Relaxed structures: RbLiCrO4

In RbLiCrO4, one O atom in 24 (5-fold site) was replaced by H, F or Cl. All runs used one cell of 42 atoms, in which the atoms and the lattice relaxed.

RbLiCrO4 (P31c), relaxed in r2SCAN+rVV10:
{"group": "P31c", "cell": {"a": 5.311, "c": 9.144}, "sites": [["Cr", "2b", "1/3", "2/3", 0.7968], ["Li", "2b", "1/3", "2/3", 0.1853], ["O", "2b", "1/3", "2/3", 0.9763], ["O", "6c", 0.0364, 0.3788, 0.7399], ["Rb", "2a", 0, 0, 0.4991]]}

H substituting for O (5-fold site) in RbLiCrO4 (P31c), 1 in 24, spin-polarized, relaxed in r2SCAN:
{"group": "R3", "cell": {"a": 9.368, "c": 27.175}, "sites": [["Cr", "3a", 0, 0, 0.2633], ["Cr", "3a", 0, 0, 0.5987], ["Cr", "3a", 0, 0, 0.9311], ["Cr", "9b", 0.0025, 0.3346, 0.0982], ["H", "3a", 0, 0, 0.3221], ["Li", "3a", 0, 0, 0.0619], ["Li", "3a", 0, 0, 0.3998], ["Li", "3a", 0, 0, 0.7295], ["Li", "9b", 0.0012, 0.3316, 0.2298], ["O", "3a", 0, 0, 0.6591], ["O", "3a", 0, 0, 0.9915], ["O", "9b", 0.0103, 0.3371, 0.1584], ["O", "9b", 0.191, 0.4375, 0.7465], ["O", "9b", 0.1913, 0.0867, 0.9119], ["O", "9b", 0.1915, 0.0899, 0.5796], ["O", "9b", 0.1917, 0.4386, 0.0765], ["O", "9b", 0.1917, 0.438, 0.414], ["O", "9b", 0.1997, 0.0907, 0.2507], ["Rb", "9b", 0.0009, 0.6636, 0.5012], ["Rb", "9b", 0.0012, 0.6596, 0.3324]]}

H substituting for O (5-fold site) in RbLiCrO4 (P31c), 1 in 24, spin-polarized, relaxed in PBEsol:
{"group": "R3", "cell": {"a": 9.36, "c": 27.073}, "sites": [["Cr", "3a", 0, 0, 0.0678], ["Cr", "3a", 0, 0, 0.4038], ["Cr", "3a", 0, 0, 0.7357], ["Cr", "9b", 0.0016, 0.3317, 0.2353], ["H", "3a", 0, 0, 0.3447], ["Li", "3a", 0, 0, 0.2662], ["Li", "3a", 0, 0, 0.6044], ["Li", "3a", 0, 0, 0.9365], ["Li", "9b", 0.0029, 0.3336, 0.1034], ["O", "3a", 0, 0, 0.007], ["O", "3a", 0, 0, 0.675], ["O", "9b", 0.0045, 0.3462, 0.8414], ["O", "9b", 0.0877, 0.2288, 0.2577], ["O", "9b", 0.0878, 0.192, 0.755], ["O", "9b", 0.0884, 0.2302, 0.587], ["O", "9b", 0.0888, 0.2296, 0.919], ["O", "9b", 0.091, 0.1995, 0.4161], ["O", "9b", 0.0929, 0.1921, 0.0869], ["Rb", "9b", 0.0042, 0.6691, 0.499], ["Rb", "9b", 0.0091, 0.6746, 0.6674]]}

H substituting for O (5-fold site) in RbLiCrO4 (P31c), 1 in 24, spin-polarized, relaxed in r2SCAN+rVV10:
{"group": "R3", "cell": {"a": 9.285, "c": 27.02}, "sites": [["Cr", "3a", 0, 0, 0.2644], ["Cr", "3a", 0, 0, 0.597], ["Cr", "3a", 0, 0, 0.9319], ["Cr", "9b", 0.0027, 0.3347, 0.4315], ["H", "3a", 0, 0, 0.6562], ["Li", "3a", 0, 0, 0.063], ["Li", "3a", 0, 0, 0.3955], ["Li", "3a", 0, 0, 0.7324], ["Li", "9b", 0.0011, 0.336, 0.23], ["O", "3a", 0, 0, 0.3252], ["O", "3a", 0, 0, 0.9926], ["O", "9b", 0.0108, 0.3378, 0.492], ["O", "9b", 0.1929, 0.4365, 0.08], ["O", "9b", 0.1931, 0.0895, 0.2452], ["O", "9b", 0.1932, 0.0933, 0.9128], ["O", "9b", 0.1934, 0.4368, 0.7472], ["O", "9b", 0.1935, 0.4372, 0.4096], ["O", "9b", 0.2015, 0.0929, 0.5843], ["Rb", "9b", 0.0008, 0.6634, 0.834], ["Rb", "9b", 0.0015, 0.6591, 0.6655]]}

F substituting for O (5-fold site) in RbLiCrO4 (P31c), 1 in 24, spin-polarized, relaxed in r2SCAN:
{"group": "R3", "cell": {"a": 9.323, "c": 27.491}, "sites": [["Cr", "3a", 0, 0, 0.2655], ["Cr", "3a", 0, 0, 0.5962], ["Cr", "3a", 0, 0, 0.932], ["Cr", "9b", 0.0003, 0.3334, 0.432], ["F", "3a", 0, 0, 0.6625], ["Li", "3a", 0, 0, 0.0616], ["Li", "3a", 0, 0, 0.3952], ["Li", "3a", 0, 0, 0.7312], ["Li", "9b", 0.0007, 0.3335, 0.2285], ["O", "3a", 0, 0, 0.3252], ["O", "3a", 0, 0, 0.9918], ["O", "9b", 0.0003, 0.3318, 0.8249], ["O", "9b", 0.192, 0.4368, 0.7462], ["O", "9b", 0.1923, 0.0886, 0.913], ["O", "9b", 0.1923, 0.0892, 0.2465], ["O", "9b", 0.1925, 0.4363, 0.4125], ["O", "9b", 0.1927, 0.437, 0.0801], ["O", "9b", 0.1977, 0.0918, 0.5805], ["Rb", "9b", 0.0002, 0.6676, 0.1672], ["Rb", "9b", 0.0005, 0.6631, 0.6664]]}

F substituting for O (5-fold site) in RbLiCrO4 (P31c), 1 in 24, spin-polarized, relaxed in PBEsol:
{"group": "R3", "cell": {"a": 9.317, "c": 27.408}, "sites": [["Cr", "3a", 0, 0, 0.0705], ["Cr", "3a", 0, 0, 0.4012], ["Cr", "3a", 0, 0, 0.7347], ["Cr", "9b", 0.0002, 0.333, 0.9014], ["F", "3a", 0, 0, 0.0043], ["Li", "3a", 0, 0, 0.2711], ["Li", "3a", 0, 0, 0.6046], ["Li", "3a", 0, 0, 0.9351], ["Li", "9b", 0.0002, 0.3329, 0.1046], ["O", "3a", 0, 0, 0.3411], ["O", "3a", 0, 0, 0.6746], ["O", "9b", 0.0024, 0.3351, 0.5082], ["O", "9b", 0.0901, 0.231, 0.5874], ["O", "9b", 0.0904, 0.1928, 0.7537], ["O", "9b", 0.0904, 0.2306, 0.2533], ["O", "9b", 0.0904, 0.1929, 0.4203], ["O", "9b", 0.0912, 0.2313, 0.921], ["O", "9b", 0.0931, 0.1975, 0.0866], ["Rb", "9b", 0.001, 0.6672, 0.1661], ["Rb", "9b", 0.0059, 0.6722, 0.3335]]}

F substituting for O (5-fold site) in RbLiCrO4 (P31c), 1 in 24, spin-polarized, relaxed in r2SCAN+rVV10:
{"group": "R3", "cell": {"a": 9.234, "c": 27.354}, "sites": [["Cr", "3a", 0, 0, 0.068], ["Cr", "3a", 0, 0, 0.4037], ["Cr", "3a", 0, 0, 0.7346], ["Cr", "9b", 0, 0.3337, 0.9014], ["F", "3a", 0, 0, 0.3372], ["Li", "3a", 0, 0, 0.2687], ["Li", "3a", 0, 0, 0.6047], ["Li", "3a", 0, 0, 0.9382], ["Li", "9b", 0, 0.3337, 0.1047], ["O", "3a", 0, 0, 0.008], ["O", "3a", 0, 0, 0.6745], ["O", "9b", 0.0018, 0.3351, 0.8415], ["O", "9b", 0.0917, 0.2311, 0.9205], ["O", "9b", 0.092, 0.1942, 0.087], ["O", "9b", 0.0923, 0.2309, 0.5866], ["O", "9b", 0.0924, 0.1942, 0.7536], ["O", "9b", 0.0928, 0.2317, 0.2542], ["O", "9b", 0.0945, 0.1996, 0.4194], ["Rb", "9b", 0.0011, 0.6672, 0.4999], ["Rb", "9b", 0.0037, 0.6697, 0.6673]]}

Cl substituting for O (5-fold site) in RbLiCrO4 (P31c), 1 in 24, spin-polarized, relaxed in r2SCAN:
{"group": "R3", "cell": {"a": 9.383, "c": 28.101}, "sites": [["Cl", "3a", 0, 0, 0.0018], ["Cr", "3a", 0, 0, 0.08], ["Cr", "3a", 0, 0, 0.398], ["Cr", "3a", 0, 0, 0.7386], ["Cr", "9b", 0.0083, 0.3397, 0.2332], ["Li", "3a", 0, 0, 0.2695], ["Li", "3a", 0, 0, 0.6103], ["Li", "3a", 0, 0, 0.9168], ["Li", "9b", 0.0019, 0.325, 0.4403], ["O", "3a", 0, 0, 0.3392], ["O", "3a", 0, 0, 0.6799], ["O", "9b", 0.0026, 0.2993, 0.509], ["O", "9b", 0.0789, 0.1899, 0.7576], ["O", "9b", 0.0818, 0.2296, 0.5934], ["O", "9b", 0.0867, 0.226, 0.2501], ["O", "9b", 0.088, 0.2312, 0.9111], ["O", "9b", 0.0881, 0.1966, 0.0946], ["O", "9b", 0.092, 0.1912, 0.4165], ["Rb", "9b", 0.0011, 0.6672, 0.1657], ["Rb", "9b", 0.0184, 0.6842, 0.3324]]}

Cl substituting for O (5-fold site) in RbLiCrO4 (P31c), 1 in 24, spin-polarized, relaxed in PBEsol:
{"group": "R3", "cell": {"a": 9.382, "c": 27.986}, "sites": [["Cl", "3a", 0, 0, 0.3351], ["Cr", "3a", 0, 0, 0.073], ["Cr", "3a", 0, 0, 0.4132], ["Cr", "3a", 0, 0, 0.7305], ["Cr", "9b", 0.0097, 0.3414, 0.5666], ["Li", "3a", 0, 0, 0.2491], ["Li", "3a", 0, 0, 0.6018], ["Li", "3a", 0, 0, 0.9443], ["Li", "9b", 0.0032, 0.3245, 0.7736], ["O", "3a", 0, 0, 0.014], ["O", "3a", 0, 0, 0.6715], ["O", "9b", 0.004, 0.2945, 0.8422], ["O", "9b", 0.0798, 0.1903, 0.0921], ["O", "9b", 0.082, 0.2299, 0.9281], ["O", "9b", 0.0868, 0.1961, 0.4282], ["O", "9b", 0.0877, 0.2313, 0.2438], ["O", "9b", 0.0881, 0.2269, 0.5831], ["O", "9b", 0.0939, 0.1918, 0.7491], ["Rb", "9b", 0.0031, 0.6691, 0.4988], ["Rb", "9b", 0.0191, 0.6849, 0.6654]]}

Cl substituting for O (5-fold site) in RbLiCrO4 (P31c), 1 in 24, spin-polarized, relaxed in r2SCAN+rVV10:
{"group": "R3", "cell": {"a": 9.282, "c": 27.947}, "sites": [["Cl", "3a", 0, 0, 0.3321], ["Cr", "3a", 0, 0, 0.2538], ["Cr", "3a", 0, 0, 0.5957], ["Cr", "3a", 0, 0, 0.9345], ["Cr", "9b", 0.0021, 0.3289, 0.7667], ["Li", "3a", 0, 0, 0.0632], ["Li", "3a", 0, 0, 0.4164], ["Li", "3a", 0, 0, 0.7242], ["Li", "9b", 0.0079, 0.3397, 0.5601], ["O", "3a", 0, 0, 0.6546], ["O", "3a", 0, 0, 0.9936], ["O", "9b", 0.0299, 0.3611, 0.4914], ["O", "9b", 0.1881, 0.435, 0.4078], ["O", "9b", 0.1925, 0.0847, 0.5767], ["O", "9b", 0.1932, 0.0942, 0.9159], ["O", "9b", 0.1932, 0.4331, 0.0876], ["O", "9b", 0.1962, 0.4391, 0.7493], ["O", "9b", 0.1992, 0.0934, 0.2395], ["Rb", "9b", 0.0006, 0.6505, 0.3335], ["Rb", "9b", 0.0018, 0.6668, 0.5003]]}
